Relaxed structures: Ag4BiSb

In Ag4BiSb, one Bi atom in 4 was replaced by Si, Ge or Sn. All runs used one cell of 24 atoms, in which the atoms and the lattice relaxed.

Si substituting for Bi in Ag4BiSb (F-43m), 1 in 4, relaxed in r2SCAN:
{"group": "P-43m", "cell": {"a": 8.009}, "sites": [["Ag", "4e", 0.3783, 0.3783, 0.3783], ["Ag", "12i", 0.1327, 0.1327, 0.3863], ["Bi", "3c", 0, 0.5, 0.5], ["Sb", "4e", 0.1948, 0.1948, 0.8052], ["Si", "1a", 0, 0, 0]]}

Si substituting for Bi in Ag4BiSb (F-43m), 1 in 4, relaxed in PBEsol:
{"group": "P-43m", "cell": {"a": 7.845}, "sites": [["Ag", "4e", 0.3756, 0.3756, 0.3756], ["Ag", "12i", 0.1253, 0.1253, 0.3748], ["Bi", "3c", 0, 0.5, 0.5], ["Sb", "4e", 0.225, 0.225, 0.775], ["Si", "1a", 0, 0, 0]]}

Ge substituting for Bi in Ag4BiSb (F-43m), 1 in 4, relaxed in r2SCAN:
{"group": "P-43m", "cell": {"a": 7.977}, "sites": [["Ag", "4e", 0.3767, 0.3767, 0.3767], ["Ag", "12i", 0.1281, 0.1281, 0.3792], ["Bi", "3c", 0, 0.5, 0.5], ["Ge", "1a", 0, 0, 0], ["Sb", "4e", 0.214, 0.214, 0.786]]}

Ge substituting for Bi in Ag4BiSb (F-43m), 1 in 4, relaxed in PBEsol:
{"group": "P-43m", "cell": {"a": 7.849}, "sites": [["Ag", "4e", 0.3754, 0.3754, 0.3754], ["Ag", "12i", 0.1249, 0.1249, 0.3742], ["Bi", "3c", 0, 0.5, 0.5], ["Ge", "1a", 0, 0, 0], ["Sb", "4e", 0.2312, 0.2312, 0.7688]]}

Sn substituting for Bi in Ag4BiSb (F-43m), 1 in 4, relaxed in r2SCAN:
{"group": "P-43m", "cell": {"a": 7.972}, "sites": [["Ag", "4e", 0.3755, 0.3755, 0.3755], ["Ag", "12i", 0.1253, 0.1253, 0.3751], ["Bi", "3c", 0, 0.5, 0.5], ["Sb", "4e", 0.238, 0.238, 0.762], ["Sn", "1a", 0, 0, 0]]}

Sn substituting for Bi in Ag4BiSb (F-43m), 1 in 4, relaxed in PBEsol:
{"group": "P-43m", "cell": {"a": 7.867}, "sites": [["Ag", "4e", 0.375, 0.375, 0.375], ["Ag", "12i", 0.1244, 0.1244, 0.3739], ["Bi", "3c", 0, 0.5, 0.5], ["Sb", "4e", 0.2466, 0.2466, 0.7534], ["Sn", "1a", 0, 0, 0]]}
